Relaxed structures: Li2Sn2O5

A uniaxial stress strained Li2Sn2O5 along [010]. Positive strain is tensile. The atoms and the rest of the lattice relaxed, so that the only stress is the imposed one.

Li2Sn2O5 (Ccc2), +0.5% uniaxial strain along [010], relaxed in PBEsol (VASP):
{"group": "Ccc2", "cell": {"a": 6.229, "b": 16.71, "c": 5.223}, "sites": [["Li", "8d", 0.1477, 0.4501, 0.3981], ["O", "4c", 0.25, 0.25, 0.0158], ["O", "8d", 0.1291, 0.1287, 0.5267], ["O", "8d", 0.1433, 0.4393, 0.0298], ["Sn", "8d", 0.1728, 0.1428, 0.9011]]}

Li2Sn2O5 (Ccc2), +1% uniaxial strain along [010], relaxed in PBEsol (VASP):
{"group": "Ccc2", "cell": {"a": 6.209, "b": 16.793, "c": 5.217}, "sites": [["Li", "8d", 0.1486, 0.4504, 0.3986], ["O", "4c", 0.25, 0.25, 0.0149], ["O", "8d", 0.1295, 0.1289, 0.5264], ["O", "8d", 0.1433, 0.4392, 0.0298], ["Sn", "8d", 0.1736, 0.1431, 0.9013]]}

Li2Sn2O5 (Ccc2), +1.5% uniaxial strain along [010], relaxed in PBEsol (VASP):
{"group": "Ccc2", "cell": {"a": 6.19, "b": 16.876, "c": 5.208}, "sites": [["Li", "8d", 0.1494, 0.4507, 0.3988], ["O", "4c", 0.25, 0.25, 0.0148], ["O", "8d", 0.1299, 0.1292, 0.5261], ["O", "8d", 0.1434, 0.4391, 0.0295], ["Sn", "8d", 0.1743, 0.1434, 0.9016]]}

Li2Sn2O5 (Ccc2), +1.5% uniaxial strain along [010], other dimensions held, relaxed in PBEsol (VASP):
{"group": "Ccc2", "cell": {"a": 6.247, "b": 16.876, "c": 5.233}, "sites": [["Li", "8d", 0.1484, 0.4504, 0.3984], ["O", "4c", 0.25, 0.25, 0.0105], ["O", "8d", 0.1274, 0.1285, 0.5287], ["O", "8d", 0.1431, 0.4388, 0.029], ["Sn", "8d", 0.1734, 0.143, 0.9021]]}
